Crystal record: Na2IrO4 (C2/m)

The starting structure is a calculated one from the Alexandria database (agm005848671).

How was it computed?
We optimised the atoms and lattice with plane-wave r2SCAN in VASP, keeping the symmetry. For comparison we relaxed it with PBEsol (VASP) and the machine-learned potential MACE-MPA-0.

Computing times, on virtual CPUs of a shared Intel Xeon server
Method | k-points | One run
r2SCAN (VASP) | 11×11×11 | 5 min on 16 CPUs
PBEsol (VASP) | 11×11×11 | 4.2 min on 8 CPUs
TASK (VASP) | 11×11×11 | 6.8 min on 8 CPUs
HSE06 (VASP) | 6×6×6 | 2.1 h on 16 CPUs
MACE-MPA-0 | n/a | under 1 s on 1 CPU
One run is the wall time to compute the 7-atom cell from scratch, at fixed geometry with those k-points, plus any analysis of its bands, orbitals and charges, which differs between methods.

r2SCAN often misses the gap of magnetic compounds like this one. The density of states is a broadened average over interpolated bands, and can be 20% or more from the value at the Fermi level itself. The spins were started parallel, and another order may lie lower.

Where are the atoms?
Monoclinic, C2/m (No. 12), with a = 10.342 Å, b = 3.086 Å, c = 6.062 Å, β = 120.6°
O 4i (0.0593, 0, 0.341), 4i (0.6391, 0, 0.061)
Na 4i (0.3401, 0, 0.313)
Ir 2a (0, 0, 0)

What does the calculation predict?
Property | r2SCAN | PBEsol | MACE-MPA-0
Formation energy (eV/atom) | −1.263 | −1.174 | −1.269
Spin moment per atom (μB) | 0.14 | 0.14 | n/a
Volume per atom (Å³) | 11.89 | 12.02 | 12.71
Bulk modulus (GPa) | n/a | n/a | 63
Density of states at E_F (states/eV per atom) | 0.49 | 0.58 | n/a

It has no band gap in r2SCAN, and the states at the Fermi level are mainly Ir d and O p.

What is known of its stability?
At 0 K, MACE-MPA-0 finds no imaginary vibration in a supercell of 14 atoms.